Computed properties of Hf5Sn3B4N4 (Cm)

Hf5Sn3B4N4 was derived from Hf2BN (Cmcm) by replacing 37.5% of the Hf by Sn in an ordered pattern.

How was it computed?
The geometry is from PBEsol (VASP, 520 eV cutoff) under symmetry constraints. Values from the machine-learned potential PET-OMat-S follow a separate relaxation.

Computing times, on virtual CPUs of a shared Intel Xeon server
Method | k-points | One run
PBEsol (VASP) | 7×7×3 | 2.8 min on 8 CPUs
r2SCAN (VASP) | 7×7×3 | 6.3 min on 8 CPUs
MS0 (VASP) | 7×7×3 | 4.9 min on 8 CPUs
PET-OMat-S | n/a | under 1 s on 1 CPU
One run is the wall time to compute the 16-atom cell from scratch, at fixed geometry with those k-points, plus any analysis of its bands, orbitals and charges, which differs between methods.

An atom moved by 1.5 Å as the cell relaxed, so its bonds may not be those that it was built with. The cell's proportions changed by 49% as it relaxed. The relaxed crystal lies within 0.1 Å of the higher symmetry I4mm. In a test of crystals so near a higher symmetry, about one in twenty had stopped over 1 meV per atom short of its minimum. The density of states is a broadened average over interpolated bands, and can be 20% or more from the value at the Fermi level itself.

Where are the atoms?
The crystal is monoclinic (Cm). Its primitive cell in extended XYZ format, in Å:
16
Lattice="-3.0183 -0.22 3.0263 3.0183 0.2202 3.0263 2.1378 12.5025 -0.0006" pbc="T T T"
B 3.405 12.531 3.266
B 1.621 12.405 3.266
B 1.621 12.405 5.055
B 0.387 12.311 2.029
N 0.025 4.991 1.135
N 0.064 4.469 4.161
N 1.39 7.083 2.647
N 1.39 7.083 5.674
Sn 0.217 2.377 1.135
Sn 2.673 10.281 4.161
Sn -0.212 8.23 4.161
Hf 0.229 2.167 4.161
Hf 2.579 11.571 1.134
Hf 2.891 7.298 4.161
Hf 1.549 4.912 2.648
Hf -1.47 4.692 2.648

What does the calculation predict?
Method | Formation energy (eV/atom) | Volume per atom (Å³) | Bulk modulus (GPa) | Density of states within 0.4 eV of E_F (states/eV per atom)
PBEsol | −0.744 | 14.10 | n/a | 0.26
PET-OMat-S | −0.663 | 14.76 | 106 | n/a

It has no band gap in PBEsol.

What is known of its stability?
At 0 K, PET-OMat-S finds no imaginary vibration in a supercell of 64 atoms.